Computed properties of Ta12NiRh3 (Fm-3)

Ta12NiRh3 was derived from Ta3Ir (Pm-3n) by replacing 75% of the Ir by Rh in an ordered pattern, then replacing Ir by Ni.

How was it computed?
We optimised the atoms and lattice with plane-wave r2SCAN in VASP, keeping the symmetry. For comparison we relaxed it with PBEsol (VASP) and the machine-learned potential PET-OMat-S.

Computing times, on virtual CPUs of a shared Intel Xeon server
Method | k-points | One run
r2SCAN (VASP) | 6×6×6 | not given
r2SCAN (GPAW) | 6×6×6 | 33 min on 8 CPUs
PBEsol (VASP) | 6×6×6 | not given
PET-OMat-S | n/a | under 1 s on 1 CPU
One run is the wall time to compute the 16-atom cell from scratch, at fixed geometry with those k-points, plus any analysis of its bands, orbitals and charges, which differs between methods.

The properties listed below are for a state with no moment on Ni. The density of states is a broadened average over interpolated bands, and can be 20% or more from the value at the Fermi level itself.

What does the calculation predict?
Property | r2SCAN | PBEsol | PET-OMat-S
Formation energy (eV/atom) | −0.281 | −0.258 | −0.262
Volume per atom (Å³) | 16.84 | 16.52 | 17.02
Bulk modulus (GPa) | n/a | n/a | 202
Density of states within 0.4 eV of E_F (states/eV per atom) | 0.69 | 0.75 | n/a

It has no band gap in r2SCAN, and the states at the Fermi level are mainly Ta d.

What is known of its stability?
At 0 K, PET-OMat-S finds no imaginary vibration at the zone centre.

Where are the atoms?
The crystal is cubic (Fm-3). Its primitive cell in extended XYZ format, in Å:
16
Lattice="5.1261 0 5.1261 0 5.1261 5.1261 -5.1261 0 5.1261" pbc="T T T"
Ta 1.283 5.112 7.689
Ta 1.283 0.014 7.689
Ta -1.283 5.112 12.815
Ta -1.283 0.014 2.563
Ta 2.563 3.843 10.238
Ta -2.563 3.843 10.267
Ta -2.563 1.283 5.112
Ta 2.563 1.283 5.141
Ta -0.014 2.563 3.843
Ta 0.014 2.563 8.969
Ta -0.014 2.563 11.535
Ta 0.014 2.563 6.409
Rh 0 0 0
Rh 0 0 5.126
Rh -2.563 2.563 7.689
Ni 2.563 2.563 7.689